Relaxed structures: ZnSe

The amount of C in ZnSe was varied, by putting it in place of one Se atom in cells of 32, 16 and 8 atoms. In each cell the atoms and the lattice relaxed.

ZnSe (F-43m), relaxed in vdW-DF-cx (Quantum ESPRESSO):
{"group": "F-43m", "cell": {"a": 5.64}, "sites": [["Se", "4c", 0.25, 0.25, 0.25], ["Zn", "4a", 0, 0, 0]]}

ZnSe (F-43m), relaxed in MS2 (GPAW):
{"group": "F-43m", "cell": {"a": 5.652}, "sites": [["Se", "4c", 0.25, 0.25, 0.25], ["Zn", "4a", 0, 0, 0]]}

C substituting for Se in ZnSe (F-43m), 6.25% C, spin-polarized, relaxed in r2SCAN (our DFT code):
{"group": "I-43m", "cell": {"a": 11.192}, "sites": [["C", "2a", 0, 0, 0], ["Se", "6b", 0, 0, 0.5], ["Se", "24g", 0.0026, 0.2455, 0.7545], ["Zn", "8c", 0.1028, 0.1028, 0.8972], ["Zn", "24g", 0.1265, 0.3732, 0.6268]]}

C substituting for Se in ZnSe (F-43m), 6.25% C, spin-polarized, relaxed in PBEsol (our DFT code):
{"group": "I-43m", "cell": {"a": 11.124}, "sites": [["C", "2a", 0, 0, 0], ["Se", "6b", 0, 0, 0.5], ["Se", "24g", 0.0032, 0.2453, 0.7547], ["Zn", "8c", 0.1022, 0.1022, 0.8978], ["Zn", "24g", 0.1267, 0.3733, 0.6267]]}

C substituting for Se in ZnSe (F-43m), 12.5% C, spin-polarized, relaxed in r2SCAN (our DFT code):
{"group": "F-43m", "cell": {"a": 11.051}, "sites": [["C", "4d", 0.25, 0.25, 0.75], ["Se", "4c", 0.25, 0.25, 0.25], ["Se", "24f", 0, 0, 0.2551], ["Zn", "16e", 0.123, 0.123, 0.123], ["Zn", "16e", 0.1452, 0.1452, 0.6452]]}

C substituting for Se in ZnSe (F-43m), 12.5% C, spin-polarized, relaxed in PBEsol (our DFT code):
{"group": "F-43m", "cell": {"a": 10.98}, "sites": [["C", "4d", 0.25, 0.25, 0.75], ["Se", "4c", 0.25, 0.25, 0.25], ["Se", "24f", 0, 0, 0.256], ["Zn", "16e", 0.1228, 0.1228, 0.1228], ["Zn", "16e", 0.1456, 0.1456, 0.6456]]}

C substituting for Se in ZnSe (F-43m), 25% C, relaxed in r2SCAN (our DFT code):
{"group": "P-43m", "cell": {"a": 5.388}, "sites": [["C", "1b", 0.5, 0.5, 0.5], ["Se", "3d", 0, 0, 0.5], ["Zn", "4e", 0.2859, 0.2859, 0.7141]]}

C substituting for Se in ZnSe (F-43m), 25% C, relaxed in PBEsol (our DFT code):
{"group": "P-43m", "cell": {"a": 5.354}, "sites": [["C", "1b", 0.5, 0.5, 0.5], ["Se", "3d", 0, 0, 0.5], ["Zn", "4e", 0.2863, 0.2863, 0.7137]]}

C substituting for Se in ZnSe (F-43m), 25% C, relaxed in vdW-DF-cx (Quantum ESPRESSO):
{"group": "P-43m", "cell": {"a": 5.368}, "sites": [["C", "1b", 0.5, 0.5, 0.5], ["Se", "3d", 0, 0, 0.5], ["Zn", "4e", 0.2857, 0.2857, 0.7143]]}

C substituting for Se in ZnSe (F-43m), 25% C, relaxed in MS2 (GPAW):
{"group": "P-43m", "cell": {"a": 5.372}, "sites": [["C", "1b", 0.5, 0.5, 0.5], ["Se", "3d", 0, 0, 0.5], ["Zn", "4e", 0.2854, 0.2854, 0.7146]]}
